Relaxed structures: BiSeI

In BiSeI, a fraction x of the I atoms was replaced by Br. Every composition used one cell of 12 atoms with 4 of these sites, and the atoms and the lattice relaxed.

BiSeI (Pnma), relaxed in MS2 (VASP):
{"group": "Pnma", "cell": {"a": 8.734, "b": 4.196, "c": 11.075}, "sites": [["Bi", "4c", 0.1199, 0.75, 0.8719], ["I", "4c", 0.0294, 0.75, 0.315], ["Se", "4c", 0.1725, 0.25, 0.0418]]}

BiSeI (Pnma), relaxed in rev-vdW-DF2 (CP2K):
{"group": "Pnma", "cell": {"a": 8.879, "b": 4.292, "c": 10.758}, "sites": [["Bi", "4c", 0.1284, 0.75, 0.8724], ["I", "4c", 0.0116, 0.75, 0.3293], ["Se", "4c", 0.1709, 0.25, 0.0513]]}

Bi4Se4I3Br (Pm), unstable to distortion according to a learned potential, relaxed in PBEsol (VASP):
{"group": "Pm", "cell": {"a": 8.535, "b": 4.158, "c": 10.628, "beta": 90.92}, "sites": [["Bi", "1a", 0.134, 0, 0.1333], ["Bi", "1a", 0.6239, 0, 0.3637], ["Bi", "1b", 0.3691, 0.5, 0.6237], ["Bi", "1b", 0.8725, 0.5, 0.8725], ["Br", "1b", 0.4777, 0.5, 0.1876], ["I", "1a", 0.0226, 0, 0.6767], ["I", "1a", 0.5231, 0, 0.8218], ["I", "1b", 0.9761, 0.5, 0.3257], ["Se", "1a", 0.3212, 0, 0.445], ["Se", "1a", 0.8283, 0, 0.0515], ["Se", "1b", 0.1788, 0.5, 0.955], ["Se", "1b", 0.6728, 0.5, 0.5436]]}

Bi4Se4I3Br (Pm), unstable to distortion according to a learned potential, relaxed in MS2 (VASP):
{"group": "Pm", "cell": {"a": 8.622, "b": 4.167, "c": 11.105, "beta": 91.19}, "sites": [["Bi", "1a", 0.1241, 0, 0.1338], ["Bi", "1a", 0.6141, 0, 0.3653], ["Bi", "1b", 0.3778, 0.5, 0.6215], ["Bi", "1b", 0.8831, 0.5, 0.8734], ["Br", "1b", 0.4685, 0.5, 0.198], ["I", "1a", 0.0329, 0, 0.6876], ["I", "1a", 0.5324, 0, 0.8095], ["I", "1b", 0.9666, 0.5, 0.3156], ["Se", "1a", 0.3203, 0, 0.4515], ["Se", "1a", 0.8282, 0, 0.0428], ["Se", "1b", 0.1795, 0.5, 0.965], ["Se", "1b", 0.6725, 0.5, 0.5359]]}

Bi4Se4I3Br (Pm), unstable to distortion according to a learned potential, relaxed in rev-vdW-DF2 (CP2K):
{"group": "Pm", "cell": {"a": 8.808, "b": 4.268, "c": 10.654, "beta": 90.47}, "sites": [["Bi", "1a", 0.1335, 0, 0.1311], ["Bi", "1a", 0.6237, 0, 0.363], ["Bi", "1b", 0.3711, 0.5, 0.6248], ["Bi", "1b", 0.8715, 0.5, 0.874], ["Br", "1b", 0.4872, 0.5, 0.1792], ["I", "1a", 0.0116, 0, 0.6708], ["I", "1a", 0.5128, 0, 0.8304], ["I", "1b", 0.9875, 0.5, 0.332], ["Se", "1a", 0.3251, 0, 0.4442], ["Se", "1a", 0.8304, 0, 0.0554], ["Se", "1b", 0.1747, 0.5, 0.9505], ["Se", "1b", 0.6709, 0.5, 0.5445]]}

Bi2Se2IBr (Pmn21), unstable to distortion according to a learned potential, relaxed in PBEsol (VASP):
{"group": "Pmn2_1", "cell": {"a": 4.133, "b": 8.457, "c": 10.546}, "sites": [["Bi", "2a", 0, 0.128, 0.3646], ["Bi", "2a", 0, 0.6135, 0.1288], ["Br", "2a", 0, 0.7259, 0.6873], ["I", "2a", 0, 0.2246, 0.8241], ["Se", "2a", 0, 0.4345, 0.4489], ["Se", "2a", 0, 0.9205, 0.0462]]}

Bi2Se2IBr (Pmn21), unstable to distortion according to a learned potential, relaxed in MS2 (VASP) (doubtful: it relaxed to a cell whose proportions differ from the given one's by over 8%):
{"group": "Pmn2_1", "cell": {"a": 4.127, "b": 8.357, "c": 11.517}, "sites": [["Bi", "2a", 0, 0.1433, 0.3701], ["Bi", "2a", 0, 0.623, 0.1249], ["Br", "2a", 0, 0.7059, 0.7085], ["I", "2a", 0, 0.2074, 0.8007], ["Se", "2a", 0, 0.4444, 0.4626], ["Se", "2a", 0, 0.9247, 0.0331]]}

Bi2Se2IBr (Pmn21), unstable to distortion according to a learned potential, relaxed in rev-vdW-DF2 (CP2K):
{"group": "Pmn2_1", "cell": {"a": 4.244, "b": 8.758, "c": 10.499}, "sites": [["Bi", "2a", 0, 0.1262, 0.3642], ["Bi", "2a", 0, 0.6157, 0.1289], ["Br", "2a", 0, 0.7372, 0.6781], ["I", "2a", 0, 0.2363, 0.834], ["Se", "2a", 0, 0.4282, 0.4456], ["Se", "2a", 0, 0.9189, 0.0492]]}

Bi4Se4IBr3 (Pm), unstable to distortion according to a learned potential, relaxed in PBEsol (VASP):
{"group": "Pm", "cell": {"a": 8.25, "b": 4.103, "c": 10.709, "beta": 90.88}, "sites": [["Bi", "1a", 0.3725, 0, 0.3616], ["Bi", "1a", 0.8687, 0, 0.1357], ["Bi", "1b", 0.1233, 0.5, 0.8726], ["Bi", "1b", 0.6369, 0.5, 0.6242], ["Br", "1a", 0.9699, 0, 0.6959], ["Br", "1b", 0.029, 0.5, 0.3085], ["Br", "1b", 0.5266, 0.5, 0.1892], ["I", "1a", 0.4721, 0, 0.8165], ["Se", "1a", 0.1806, 0, 0.051], ["Se", "1a", 0.6877, 0, 0.4467], ["Se", "1b", 0.3212, 0.5, 0.54], ["Se", "1b", 0.8114, 0.5, 0.958]]}

Bi4Se4IBr3 (Pm), unstable to distortion according to a learned potential, relaxed in MS2 (VASP) (doubtful: it relaxed to a cell whose proportions differ from the given one's by over 8%):
{"group": "Pm", "cell": {"a": 8.152, "b": 4.096, "c": 11.613, "beta": 91.04}, "sites": [["Bi", "1a", 0.3855, 0, 0.3659], ["Bi", "1a", 0.8796, 0, 0.1312], ["Bi", "1b", 0.1104, 0.5, 0.8772], ["Bi", "1b", 0.6259, 0.5, 0.6209], ["Br", "1a", 0.9514, 0, 0.715], ["Br", "1b", 0.0463, 0.5, 0.2886], ["Br", "1b", 0.5447, 0.5, 0.2089], ["I", "1a", 0.4553, 0, 0.7961], ["Se", "1a", 0.1863, 0, 0.039], ["Se", "1a", 0.6954, 0, 0.4598], ["Se", "1b", 0.3155, 0.5, 0.5273], ["Se", "1b", 0.8037, 0.5, 0.9701]]}

Bi4Se4IBr3 (Pm), unstable to distortion according to a learned potential, relaxed in rev-vdW-DF2 (CP2K):
{"group": "Pm", "cell": {"a": 8.559, "b": 4.215, "c": 10.56, "beta": 90.42}, "sites": [["Bi", "1a", 0.3692, 0, 0.363], ["Bi", "1a", 0.8686, 0, 0.1363], ["Bi", "1b", 0.1261, 0.5, 0.8699], ["Bi", "1b", 0.637, 0.5, 0.6243], ["Br", "1a", 0.9841, 0, 0.6827], ["Br", "1b", 0.016, 0.5, 0.3212], ["Br", "1b", 0.5127, 0.5, 0.1784], ["I", "1a", 0.4865, 0, 0.8289], ["Se", "1a", 0.1764, 0, 0.0534], ["Se", "1a", 0.6805, 0, 0.4414], ["Se", "1b", 0.3246, 0.5, 0.5468], ["Se", "1b", 0.8185, 0.5, 0.9538]]}

BiSeBr (Pnma), relaxed in r2SCAN (VASP):
{"group": "Pnma", "cell": {"a": 8.077, "b": 4.118, "c": 11.54}, "sites": [["Bi", "4c", 0.1195, 0.75, 0.8731], ["Br", "4c", 0.037, 0.75, 0.2897], ["Se", "4c", 0.1933, 0.25, 0.0358]]}

BiSeBr (Pnma), relaxed in PBEsol (VASP):
{"group": "Pnma", "cell": {"a": 8.028, "b": 4.071, "c": 10.839}, "sites": [["Bi", "4c", 0.1313, 0.75, 0.8693], ["Br", "4c", 0.0313, 0.75, 0.3025], ["Se", "4c", 0.1906, 0.25, 0.0452]]}

BiSeBr (Pnma), relaxed in MS2 (VASP):
{"group": "Pnma", "cell": {"a": 7.929, "b": 4.063, "c": 11.689}, "sites": [["Bi", "4c", 0.1196, 0.75, 0.8729], ["Br", "4c", 0.0486, 0.75, 0.285], ["Se", "4c", 0.1972, 0.25, 0.0333]]}

BiSeBr (Pnma), relaxed in rev-vdW-DF2 (CP2K) (doubtful: it relaxed to a cell whose proportions differ from the given one's by over 8%):
{"group": "Pnma", "cell": {"a": 8.306, "b": 4.184, "c": 10.677}, "sites": [["Bi", "4c", 0.1352, 0.75, 0.8698], ["Br", "4c", 0.0161, 0.75, 0.3148], ["Se", "4c", 0.1849, 0.25, 0.0509]]}
